Relaxed structures: CuGa2

In CuGa2, every Cu atom was replaced by Zn, Ag or Pt. Each began in the structure of CuGa2, and the atoms and the lattice relaxed within its symmetry.

ZnGa2 (P4/mmm), relaxed in PBE (VASP):
{"group": "P4/mmm", "cell": {"a": 2.96, "c": 6.265}, "sites": [["Ga", "2h", 0.5, 0.5, 0.2932], ["Zn", "1a", 0, 0, 0]]}

AgGa2 (P4/mmm), relaxed in PBE (VASP):
{"group": "P4/mmm", "cell": {"a": 3.012, "c": 6.256}, "sites": [["Ag", "1a", 0, 0, 0], ["Ga", "2h", 0.5, 0.5, 0.2963]]}

PtGa2 (P4/mmm), relaxed in PBE (VASP):
{"group": "P4/mmm", "cell": {"a": 3.076, "c": 5.593}, "sites": [["Ga", "2h", 0.5, 0.5, 0.2774], ["Pt", "1a", 0, 0, 0]]}

ZnGa2 (P4/mmm), held on the lattice of CuGa2, relaxed in PBE (VASP):
{"group": "P4/mmm", "cell": {"a": 2.857, "c": 5.87}, "sites": [["Ga", "2h", 0.5, 0.5, 0.2932], ["Zn", "1a", 0, 0, 0]]}
